Relaxed structures: ThIr5

In ThIr5, every Th atom was replaced by Y, La or Ce. Each began in the structure of ThIr5, and the atoms and the lattice relaxed within its symmetry.

ThIr5 (P6/mmm), unstable to distortion according to a learned potential, relaxed in r2SCAN:
{"group": "P6/mmm", "cell": {"a": 5.297, "c": 4.349}, "sites": [["Ir", "2c", "1/3", "2/3", 0], ["Ir", "3g", 0, 0.5, 0.5], ["Th", "1a", 0, 0, 0]]}

ThIr5 (P6/mmm), unstable to distortion according to a learned potential, relaxed in r2SCAN+SOC:
{"group": "P6/mmm", "cell": {"a": 5.298, "c": 4.348}, "sites": [["Ir", "2c", "1/3", "2/3", 0], ["Ir", "3g", 0, 0.5, 0.5], ["Th", "1a", 0, 0, 0]]}

YIr5 (P6/mmm), unstable to distortion according to a learned potential, relaxed in r2SCAN+SOC:
{"group": "P6/mmm", "cell": {"a": 5.253, "c": 4.322}, "sites": [["Ir", "2c", "1/3", "2/3", 0], ["Ir", "3g", 0, 0.5, 0.5], ["Y", "1a", 0, 0, 0]]}

LaIr5 (P6/mmm), unstable to distortion according to a learned potential, relaxed in r2SCAN+SOC:
{"group": "P6/mmm", "cell": {"a": 5.359, "c": 4.302}, "sites": [["Ir", "2c", "1/3", "2/3", 0], ["Ir", "3g", 0, 0.5, 0.5], ["La", "1a", 0, 0, 0]]}

CeIr5 (P6/mmm), unstable to distortion according to a learned potential, relaxed in r2SCAN:
{"group": "P6/mmm", "cell": {"a": 5.261, "c": 4.337}, "sites": [["Ce", "1a", 0, 0, 0], ["Ir", "2c", "1/3", "2/3", 0], ["Ir", "3g", 0, 0.5, 0.5]]}

CeIr5 (P6/mmm), unstable to distortion according to a learned potential, relaxed in PBEsol:
{"group": "P6/mmm", "cell": {"a": 5.234, "c": 4.316}, "sites": [["Ce", "1a", 0, 0, 0], ["Ir", "2c", "1/3", "2/3", 0], ["Ir", "3g", 0, 0.5, 0.5]]}

CeIr5 (P6/mmm), unstable to distortion according to a learned potential, relaxed in r2SCAN+SOC:
{"group": "P6/mmm", "cell": {"a": 5.267, "c": 4.335}, "sites": [["Ce", "1a", 0, 0, 0], ["Ir", "2c", "1/3", "2/3", 0], ["Ir", "3g", 0, 0.5, 0.5]]}
